Relaxed structures: CdTe

Superlattices of CdTe and HgTe were built with (0001) interfaces. Each has n planes of Cd and then n of Hg, and n was varied. Each stands free: its atoms and lattice relaxed, so the two kinds of layer share one in-plane lattice. The two pure crystals are given unstrained, in the same structure.

CdTe (P63mc), relaxed in r2SCAN (VASP):
{"group": "P6_3mc", "cell": {"a": 4.632, "c": 7.597}, "sites": [["Cd", "2b", "1/3", "2/3", 0], ["Te", "2b", "1/3", "2/3", 0.3743]]}

CdTe (P63mc), relaxed in LDA (GPAW):
{"group": "P6_3mc", "cell": {"a": 4.51, "c": 7.405}, "sites": [["Cd", "2b", "1/3", "2/3", 0.0001], ["Te", "2b", "1/3", "2/3", 0.3742]]}

CdTe (P63mc), relaxed in SCAN (GPAW):
{"group": "P6_3mc", "cell": {"a": 4.595, "c": 7.545}, "sites": [["Cd", "2b", "1/3", "2/3", 0.0001], ["Te", "2b", "1/3", "2/3", 0.3742]]}

CdTe (P63mc), relaxed in HSE12 (VASP):
{"group": "P6_3mc", "cell": {"a": 4.627, "c": 7.581}, "sites": [["Cd", "2b", "1/3", "2/3", 0.9998], ["Te", "2b", "1/3", "2/3", 0.3745]]}

CdHgTe2 (P3m1), 1 + 1 superlattice, relaxed in r2SCAN (VASP):
{"group": "P3m1", "cell": {"a": 4.64, "c": 7.606}, "sites": [["Cd", "1c", "2/3", "1/3", 0.4989], ["Hg", "1a", 0, 0, 0.0003], ["Te", "1a", 0, 0, 0.3755], ["Te", "1c", "2/3", "1/3", 0.8738]]}

CdHgTe2 (P3m1), 1 + 1 superlattice, relaxed in PBEsol (VASP):
{"group": "P3m1", "cell": {"a": 4.596, "c": 7.533}, "sites": [["Cd", "1c", "2/3", "1/3", 0.4992], ["Hg", "1a", 0, 0, 0.0002], ["Te", "1a", 0, 0, 0.3753], ["Te", "1c", "2/3", "1/3", 0.8739]]}

CdHgTe2 (P3m1), 1 + 1 superlattice, relaxed in LDA (GPAW):
{"group": "P3m1", "cell": {"a": 4.527, "c": 7.425}, "sites": [["Cd", "1c", "2/3", "1/3", 0.499], ["Hg", "1a", 0, 0, 0.0007], ["Te", "1a", 0, 0, 0.376], ["Te", "1c", "2/3", "1/3", 0.8729]]}

CdHgTe2 (P3m1), 1 + 1 superlattice, relaxed in SCAN (GPAW):
{"group": "P3m1", "cell": {"a": 4.589, "c": 7.529}, "sites": [["Cd", "1c", "2/3", "1/3", 0.4996], ["Hg", "1a", 0, 0, 0.9997], ["Te", "1a", 0, 0, 0.3739], ["Te", "1c", "2/3", "1/3", 0.8754]]}

CdHgTe2 (P3m1), 1 + 1 superlattice, relaxed in HSE12 (VASP):
{"group": "P3m1", "cell": {"a": 4.627, "c": 7.575}, "sites": [["Cd", "1c", "2/3", "1/3", 0.4992], ["Hg", "1a", 0, 0, 0.0001], ["Te", "1a", 0, 0, 0.3745], ["Te", "1c", "2/3", "1/3", 0.8749]]}

CdHgTe2 (P3m1), 1 + 1 superlattice, relaxed in HSE06 (VASP):
{"group": "P3m1", "cell": {"a": 4.639, "c": 7.596}, "sites": [["Cd", "1c", "2/3", "1/3", 0.4991], ["Hg", "1a", 0, 0, 0.0001], ["Te", "1a", 0, 0, 0.3746], ["Te", "1c", "2/3", "1/3", 0.8747]]}

CdHgTe2 (P3m1), 2 + 2 superlattice, relaxed in r2SCAN (VASP):
{"group": "P3m1", "cell": {"a": 4.639, "c": 15.216}, "sites": [["Cd", "1a", 0, 0, 0], ["Cd", "1c", "2/3", "1/3", 0.2495], ["Hg", "1a", 0, 0, 0.4999], ["Hg", "1c", "2/3", "1/3", 0.7502], ["Te", "1a", 0, 0, 0.1872], ["Te", "1a", 0, 0, 0.6872], ["Te", "1c", "2/3", "1/3", 0.4367], ["Te", "1c", "2/3", "1/3", 0.9379]]}

CdHgTe2 (P3m1), 2 + 2 superlattice, relaxed in PBEsol (VASP):
{"group": "P3m1", "cell": {"a": 4.595, "c": 15.073}, "sites": [["Cd", "1a", 0, 0, 0.0001], ["Cd", "1c", "2/3", "1/3", 0.2496], ["Hg", "1a", 0, 0, 0.4997], ["Hg", "1c", "2/3", "1/3", 0.7503], ["Te", "1a", 0, 0, 0.1873], ["Te", "1a", 0, 0, 0.6871], ["Te", "1c", "2/3", "1/3", 0.4367], ["Te", "1c", "2/3", "1/3", 0.9378]]}

CdHgTe2 (P3m1), 2 + 2 superlattice, relaxed in HSE06 (VASP):
{"group": "P3m1", "cell": {"a": 4.638, "c": 15.196}, "sites": [["Cd", "1a", 0, 0, 0.9997], ["Cd", "1c", "2/3", "1/3", 0.2498], ["Hg", "1a", 0, 0, 0.5], ["Hg", "1c", "2/3", "1/3", 0.7498], ["Te", "1a", 0, 0, 0.1872], ["Te", "1a", 0, 0, 0.6873], ["Te", "1c", "2/3", "1/3", 0.4374], ["Te", "1c", "2/3", "1/3", 0.9373]]}

CdHgTe2 (P3m1), 3 + 3 superlattice, relaxed in r2SCAN (VASP):
{"group": "P3m1", "cell": {"a": 4.638, "c": 22.833}, "sites": [["Cd", "1a", 0, 0, 0], ["Cd", "1c", "2/3", "1/3", 0.1662], ["Cd", "1c", "2/3", "1/3", 0.8335], ["Hg", "1a", 0, 0, 0.3331], ["Hg", "1a", 0, 0, 0.667], ["Hg", "1c", "2/3", "1/3", 0.4999], ["Te", "1a", 0, 0, 0.1247], ["Te", "1a", 0, 0, 0.4579], ["Te", "1a", 0, 0, 0.7921], ["Te", "1c", "2/3", "1/3", 0.2909], ["Te", "1c", "2/3", "1/3", 0.6249], ["Te", "1c", "2/3", "1/3", 0.9583]]}

CdHgTe2 (P3m1), 3 + 3 superlattice, relaxed in PBEsol (VASP):
{"group": "P3m1", "cell": {"a": 4.594, "c": 22.625}, "sites": [["Cd", "1a", 0, 0, 0.0001], ["Cd", "1c", "2/3", "1/3", 0.1662], ["Cd", "1c", "2/3", "1/3", 0.8337], ["Hg", "1a", 0, 0, 0.3329], ["Hg", "1a", 0, 0, 0.6672], ["Hg", "1c", "2/3", "1/3", 0.4999], ["Te", "1a", 0, 0, 0.1247], ["Te", "1a", 0, 0, 0.4578], ["Te", "1a", 0, 0, 0.7921], ["Te", "1c", "2/3", "1/3", 0.2909], ["Te", "1c", "2/3", "1/3", 0.6248], ["Te", "1c", "2/3", "1/3", 0.9584]]}

CdHgTe2 (P3m1), 3 + 3 superlattice, relaxed in HSE06 (VASP):
{"group": "P3m1", "cell": {"a": 4.638, "c": 22.802}, "sites": [["Cd", "1a", 0, 0, 0], ["Cd", "1c", "2/3", "1/3", 0.1665], ["Cd", "1c", "2/3", "1/3", 0.8332], ["Hg", "1a", 0, 0, 0.3333], ["Hg", "1a", 0, 0, 0.6666], ["Hg", "1c", "2/3", "1/3", 0.4998], ["Te", "1a", 0, 0, 0.1248], ["Te", "1a", 0, 0, 0.4582], ["Te", "1a", 0, 0, 0.7915], ["Te", "1c", "2/3", "1/3", 0.2916], ["Te", "1c", "2/3", "1/3", 0.6248], ["Te", "1c", "2/3", "1/3", 0.9581]]}

HgTe (P63mc), relaxed in LDA (GPAW):
{"group": "P6_3mc", "cell": {"a": 4.539, "c": 7.451}, "sites": [["Hg", "2b", "1/3", "2/3", 0], ["Te", "2b", "1/3", "2/3", 0.3743]]}

HgTe (P63mc), relaxed in SCAN (GPAW):
{"group": "P6_3mc", "cell": {"a": 4.577, "c": 7.528}, "sites": [["Hg", "2b", "1/3", "2/3", 0.0002], ["Te", "2b", "1/3", "2/3", 0.3741]]}

HgTe (P63mc), relaxed in HSE12 (VASP):
{"group": "P6_3mc", "cell": {"a": 4.62, "c": 7.575}, "sites": [["Hg", "2b", "1/3", "2/3", 0.9987], ["Te", "2b", "1/3", "2/3", 0.3756]]}

HgTe (P63mc), relaxed in HSE06 (VASP):
{"group": "P6_3mc", "cell": {"a": 4.639, "c": 7.614}, "sites": [["Hg", "2b", "1/3", "2/3", 0.9998], ["Te", "2b", "1/3", "2/3", 0.3745]]}
